Relaxed structures: Si4C3Ge

One point defect at a time was put into Si4C3Ge: Si vacancy (next to 4 C); C-on-Si antisite (next to 2 C); Ge vacancy. The perfect cell has 32 atoms. Its lattice was held, and the atoms relaxed.

A neutral Si vacancy (next to 4 C) in Si4C3Ge (P-4m2), 32-atom cell, relaxed in PBEsol (VASP):
{"group": "Imm2", "cell": {"a": 6.411, "b": 6.411, "c": 19.224}, "sites": [["C", "4c", 0.2302, 0.5, 0.0044], ["C", "4c", 0.2487, 0, 0.9996], ["C", "4d", 0, 0.2445, 0.1115], ["C", "4d", 0, 0.25, 0.8912], ["C", "4d", 0, 0.2523, 0.6073], ["C", "4d", 0, 0.2747, 0.3847], ["Ge", "4c", 0.2406, 0, 0.7503], ["Ge", "4c", 0.2454, 0.5, 0.7503], ["Si", "2a", 0, 0, 0.1642], ["Si", "2a", 0, 0, 0.6568], ["Si", "2a", 0, 0, 0.9459], ["Si", "2b", 0, 0.5, 0.1612], ["Si", "2b", 0, 0.5, 0.4449], ["Si", "2b", 0, 0.5, 0.66], ["Si", "2b", 0, 0.5, 0.9485], ["Si", "8e", 0.2466, 0.2449, 0.3416], ["Si", "8e", 0.2492, 0.2538, 0.052]]}

A neutral C-on-Si antisite (next to 2 C) in Si4C3Ge (P-4m2), 32-atom cell, relaxed in PBEsol (VASP):
32
Lattice="0 6.4113 0 -6.4113 0 0 3.2057 3.2057 9.612" pbc="T T T"
Ge 0 3.216 0.164
Ge 0 6.401 0.164
Si -4.461 3.195 1.759
Si -1.951 3.195 1.759
Si -4.461 6.422 1.759
Si -1.951 6.422 1.759
C -4.808 1.603 2.745
C -1.603 1.603 2.745
C -4.777 4.808 2.718
C -1.634 4.808 2.718
Si 0 1.603 3.743
Si 0 4.808 3.703
Si -3.206 1.603 3.81
Si -3.206 4.808 3.818
C 0 3.228 4.783
C 0 6.389 4.783
C -3.206 3.196 4.873
C -3.206 6.421 4.873
Si -1.575 3.21 5.863
Si 1.575 3.21 5.863
Si -1.575 6.407 5.863
Si 1.575 6.407 5.863
C -1.592 4.808 6.933
C 1.592 4.808 6.933
C -1.414 8.014 6.898
C 1.414 8.014 6.898
C 0 8.014 7.609
Si -3.206 8.014 7.927
Si -3.206 4.808 7.957
Si 0 4.808 7.985
Ge 0 6.751 9.264
Ge 0 9.277 9.264

A neutral Ge vacancy in Si4C3Ge (P-4m2), 32-atom cell, relaxed in PBEsol (VASP):
{"group": "I-4m2", "cell": {"a": 6.411, "c": 19.224}, "sites": [["C", "2c", 0, 0.5, 0.25], ["C", "2d", 0, 0.5, 0.75], ["C", "4e", 0, 0, 0.2477], ["C", "16j", 0.2462, 0.248, 0.6396], ["Ge", "2a", 0, 0, 0], ["Ge", "4f", 0, 0.5, 0.0049], ["Si", "8i", 0, 0.1966, 0.4151], ["Si", "8i", 0, 0.2498, 0.6964], ["Si", "8i", 0, 0.2528, 0.193], ["Si", "8i", 0, 0.2571, 0.9136]]}
